Crystal record: Ba3Mn4Hg6In (Immm)

The starting structure is that of Ba3Hg10In (Immm), with the Hg on one of its sites replaced by Mn.

VASP relaxed the atoms and the lattice in PBE, with PBE PAW potentials (Mn_pv, In_d, Ba_sv_GW, Hg), a 520 eV cutoff, Gaussian smearing of 0.1 eV and 6×6×6 k-points along the computed cell's own vectors. The spins are collinear and spin–orbit coupling is left out, so no moment has an orbital part. An atom's moment is the part within a sphere round it, so the atoms' moments needn't add up to the cell's. In a test, such moments on V to Ni lay typically 0.2 to 0.4 μB from measured ordered moments. In a test, a search of spin orders like the one below ended with antiparallel spins for three in four known antiferromagnets, and with parallel ones for seven in eight ferromagnets.

Computing times, on virtual CPUs of a shared Intel Xeon server
Method | k-points | Work | Runs | Total CPU time
PBE (VASP) | 6×6×6 | 1 cell of 14 atoms, relaxed | 7 | 24 h
A total includes any relaxation, mostly from another method's geometry, and further runs for band edges, spin states, other properties or references, whose cells and meshes can differ.

The atoms moved far, or the cell changed much in shape, as it relaxed. So its bonds may not be those of the starting structure. The PBE formation energy is against the pure elements, each relaxed by the same method, and has no fitted corrections. In a test on known compounds, such values lay typically 0.05 eV per atom from measured enthalpies, and over 0.18 in one case of ten. It doesn't show whether the crystal is stable against other compounds.

The crystal is orthorhombic, Immm (No. 71), with a = 4.812 Å, b = 11.119 Å, c = 14.175 Å. These and the sites are of the conventional cell, and the computed one has 14 atoms.

Element | Site | Position | Spin moment in PBE (μB)
Mn | 8l | 0, 0.2848, 0.1050 | 3.82
In | 2d | 0, 1/2, 0 | −0.10
Ba | 2a | 0, 0, 0 | −0.01
Ba | 4i | 0, 0, 0.3095 | −0.01
Hg | 8l | 0, 0.3274, 0.3049 | −0.02
Hg | 4h | 0, 0.2282, 1/2 | −0.04

Net spin moment of the 14-atom cell: PBE gives 15.47 μB
Formation energy: PBE gives −0.013 eV/atom
Volume: PBE gives 27.09 Å³ per atom

In PBE the state given has parallel spins, and no gap or one of under 0.1 eV. Its spins started with sizes of 4 μB on Mn. The crystal was first relaxed from a start with parallel spins, and two other patterns of signs were then tried at that geometry. The first state is the one given. The nearest other had antiparallel spins that cancel, and lay 17 meV per atom of Mn above it. An order that wasn't tried may lie lower. The relaxation kept the symmetry of the atoms and their starting spins. Any distortions of under 0.02 Å were then averaged out.